Computed properties of Ta3MoS7Se (P3m1)

This crystal was modelled from W3MoS7Se (P3m1; itself made from WS2 by substitution) by replacing W by Ta.

The DFT code relaxed the cell in PBE+D3(BJ), with the DFT code's soft PAW datasets, plane waves to 420 eV, Gaussian smearing of 0.1 eV.

Computing times, on virtual CPUs of a shared Intel Xeon (Granite Rapids) server
Method | k-points | One run
PBE+D3(BJ) | 12×12×2 | 2.2 min on 1 CPU
r2SCAN+SOC | 12×12×2 | 12 min on 2 CPUs
One run is the wall time to compute the 12-atom cell from scratch, at fixed geometry with those k-points, plus any analysis of its bands, orbitals and charges, which differs between methods.

The density of states is a broadened average over interpolated bands, and can be 20% or more from the value at the Fermi level itself. The orbitals' densities at the program's own Fermi level add up to more than the PBE+D3(BJ) density of states. Two such values in three are over 10% too low, and some by half. The formation energy's elemental references include the S8 molecule.

data_Ta3MoS7Se
_symmetry_space_group_name_H-M 'P3m1'
_symmetry_Int_Tables_number 156
_cell_length_a 3.28
_cell_length_b 3.28
_cell_length_c 24.203
_cell_angle_alpha 90
_cell_angle_beta 90
_cell_angle_gamma 120
loop_
_atom_site_label
_atom_site_fract_x
_atom_site_fract_y
_atom_site_fract_z
S1 0.3333 0.6667 0.6902
S2 0.6667 0.3333 0.9388
S3 0.3333 0.6667 0.5602
S4 0.6667 0.3333 0.8089
S5 0.6667 0.3333 0.4407
S6 0.3333 0.6667 0.0565
S7 0.6667 0.3333 0.3149
Se1 0.3333 0.6667 0.1928
Mo1 0.3333 0.6667 0.3778
Ta1 0.3333 0.6667 0.8738
Ta2 0.6667 0.3333 0.6253
Ta3 0.6667 0.3333 0.1203

Property | PBE+D3(BJ)
Formation energy (eV/atom) | −1.077
Volume per atom (Å³) | 18.80
Density of states within 0.4 eV of E_F (states/eV per atom) | 0.47

It has no band gap in PBE+D3(BJ), and the states at the Fermi level are mainly Ta d and S p.